Crystal record: Cd5Hg2ZnSe8 (Cm)

The starting structure is that of CdSe (P6_3mc), with 1/8 of the Cd replaced by Zn and 1/4 of the Cd replaced by Hg in one ordered arrangement.

Method
The geometry is from PBEsol (our DFT code, 420 eV cutoff) under symmetry constraints. Values from the machine-learned potential PET-OMat-S follow a separate relaxation.

Computing times, on virtual CPUs of a shared Intel Xeon (Granite Rapids) server
Method | k-points | One run
PBEsol (our DFT code) | 6×3×2 | 2.2 min on 4 CPUs
r2SCAN+D4 (VASP) | 6×3×2 | not given
PET-OMat-S | n/a | under 1 s on 1 CPU
One run is the wall time to compute the 16-atom cell from scratch, at fixed geometry with those k-points, plus any analysis of its bands, orbitals and charges, which differs between methods.

Structure
data_Cd5Hg2ZnSe8
_symmetry_space_group_name_H-M 'Cm'
_symmetry_Int_Tables_number 8
_cell_length_a 15.807
_cell_length_b 4.264
_cell_length_c 14.79
_cell_angle_alpha 90
_cell_angle_beta 117.92
_cell_angle_gamma 90
loop_
_atom_site_label
_atom_site_fract_x
_atom_site_fract_y
_atom_site_fract_z
Zn1 0.0013 0 0.8326
Se1 0.9322 0 0.1315
Se2 0.6857 0 0.1758
Se3 0.4451 0 0.8767
Se4 0.1778 0 0.9198
Se5 0.9405 0 0.6469
Se6 0.6895 0 0.6806
Se7 0.4419 0 0.3914
Se8 0.1888 0 0.4291
Cd1 0.7431 0 0.0363
Cd2 0.0002 0 0.3321
Cd3 0.2555 0 0.7953
Cd4 0.7518 0 0.5448
Cd5 0.5015 0 0.5907
Hg1 0.4957 0 0.0752
Hg2 0.2529 0 0.2929

Zn has 4 Se at 2.45 to 2.51 Å; Cd has 4 Se at 2.61 to 2.66 Å; Hg has 4 Se at 2.64 to 2.66 Å.

Properties
Property | PBEsol | PET-OMat-S
Formation energy (eV/atom) | −0.479 | −0.518
Bulk modulus (GPa) | 53 | 45
Shear modulus (GPa) | 15 | 16

Stability
At 0 K, PBEsol finds no imaginary vibration at the zone centre.